Relaxed structures: HfZr3O8

One point defect at a time was put into HfZr3O8: O vacancy (site 5 of 6); Zr vacancy (site 1 of 2). The perfect cell has 24 atoms. Its lattice was held, and the atoms relaxed.

A neutral O vacancy (site 5 of 6) in HfZr3O8 (Pmm2), 24-atom cell, relaxed in PBEsol (VASP):
23
Lattice="-3.5786 0 -5.1641 3.5786 0 -5.1641 0 -7.1555 0" pbc="T T T"
O -0.008 -5.392 -8.793
O -0.008 -1.764 -8.793
Zr 1.789 -5.332 -7.712
Zr 1.789 -1.823 -7.712
O -1.789 -3.578 -6.685
O -1.789 0 -6.709
O 1.789 0 -6.709
O 0.077 -5.351 -6.204
O 0.077 -1.805 -6.204
Zr -3.559 -3.578 -5.15
Zr -0.02 -3.578 -5.15
Hf 0.012 0 -5.167
Hf 3.566 0 -5.167
O 1.789 -3.578 -4.178
O -1.789 0 -4.195
O 1.789 0 -4.132
O -1.789 -3.578 -4.022
O 0.008 -5.392 -3.629
O 0.008 -1.764 -3.629
Zr 1.789 -5.375 -2.609
Zr 1.789 -1.781 -2.609
O -0.077 -5.351 -1.04
O -0.077 -1.805 -1.04

A neutral Zr vacancy (site 1 of 2) in HfZr3O8 (Pmm2), 24-atom cell, relaxed in PBEsol (VASP):
23
Lattice="-3.5786 0 -5.1641 3.5786 0 -5.1641 0 -7.1555 0" pbc="T T T"
Hf -0.003 -7.092 -10.32
Zr -0.001 -3.656 -10.325
O -0.102 -5.388 -9.06
O -0.041 -1.765 -8.874
O -1.789 -3.541 -6.581
O -1.789 -0.047 -6.571
O 1.789 -3.476 -6.461
O 1.789 -0.084 -6.441
O -0.127 -5.385 -6.349
O 0.027 -1.775 -6.285
Hf 0.003 -7.092 -5.156
Zr 0.001 -3.656 -5.161
O -1.789 -3.438 -4.058
O -1.789 -0.123 -4.08
O 1.789 -0.009 -3.97
O 0.102 -5.388 -3.896
O 1.789 -3.569 -3.947
O 0.041 -1.765 -3.71
Zr 1.789 -5.36 -2.594
Zr -1.789 -1.775 -2.626
Zr 1.789 -1.793 -2.586
O 0.127 -5.385 -1.185
O -0.027 -1.775 -1.121
